Relaxed structures: ScP

The outermost plane of Sc on both faces of a (001) film of ScP was replaced by Ti, Y or La. The film has 8 atoms in its cell. They relaxed, at the in-plane lattice that an earlier step gave it.

A (001) film of ScP, about 11 Å thick, relaxed in PBE (GPAW):
8
Lattice="3.7543 0 0 0 3.7543 0 0 0 20.9642" pbc="T T F"
P 0 0 6.417
Sc 1.877 1.877 6.602
Sc 0 0 9.13
P 1.877 1.877 9.178
P 0 0 11.786
Sc 1.877 1.877 11.834
Sc 0 0 14.362
P 1.877 1.877 14.547

A (001) film of ScP, about 11 Å thick, with Ti for the outermost Sc, relaxed in PBE (GPAW):
8
Lattice="3.7543 0 0 0 3.7543 0 0 0 21.1338" pbc="T T F"
P 0 0 6.591
Ti 1.877 1.877 6.904
Sc 0 0 9.261
P 1.877 1.877 9.257
P 0 0 11.877
Sc 1.877 1.877 11.873
Ti 0 0 14.23
P 1.877 1.877 14.543

A (001) film of ScP, about 11 Å thick, with Y for the outermost Sc, relaxed in PBE (GPAW):
8
Lattice="3.7543 0 0 0 3.7543 0 0 0 21.1338" pbc="T T F"
P 0 0 6.396
Y 1.877 1.877 6.546
Sc 0 0 9.211
P 1.877 1.877 9.276
P 0 0 11.858
Sc 1.877 1.877 11.923
Y 0 0 14.587
P 1.877 1.877 14.738
